Computed properties of Sn4ZnO5 (R-3m)

Sn4ZnO5 was derived from Mg4ZnO5 (R-3m; itself made from MgO by substitution) by replacing Mg by Sn.

We optimised the atoms and lattice with plane-wave PBEsol in VASP, keeping the symmetry. For comparison we relaxed it with the machine-learned potential SevenNet-0.

Computing times, on virtual CPUs of a shared server
Method | k-points | One run
PBEsol (VASP) | 11×11×11 | 3.7 min on 6 CPUs
SevenNet-0 | n/a | under 1 s on 1 CPU
One run is the wall time to compute the 10-atom cell from scratch, at fixed geometry with those k-points, plus any analysis of its bands, orbitals and charges, which differs between methods.

A machine-learned potential finds that this structure, once disturbed, distorts and gains at least 334 meV per atom. The density of states is a broadened average over interpolated bands, and can be 20% or more from the value at the Fermi level itself.

The crystal is trigonal (R-3m). Its primitive cell in JSON:
{"lattice_angstrom": [[3.3518, 0.0, 0.0], [1.6759, -2.9027, 0.0], [0.0, 1.9352, -14.8711]], "species": ["O", "O", "O", "O", "O", "Sn", "Sn", "Sn", "Sn", "Zn"], "fractional": [[0.3088, 0.3823, 0.0735], [0.9037, 0.1927, 0.289], [0.5, 0.0, 0.5], [0.0963, 0.8073, 0.711], [0.6912, 0.6177, 0.9265], [0.6062, 0.7876, 0.1814], [0.2021, 0.5959, 0.3938], [0.7979, 0.4041, 0.6062], [0.3938, 0.2124, 0.8186], [0.0, 0.0, 0.0]]}

At 0 K, SevenNet-0 finds it unstable, with imaginary vibration at the zone centre (down to 167i cm⁻¹).

Method | Formation energy (eV/atom) | Volume per atom (Å³) | Density of states at E_F (states/eV per atom)
PBEsol | −0.947 | 14.47 | 0.08
SevenNet-0 | −0.888 | 15.13 | n/a

It has no band gap in PBEsol, and the states at the Fermi level are mainly O p, Sn s and Sn p.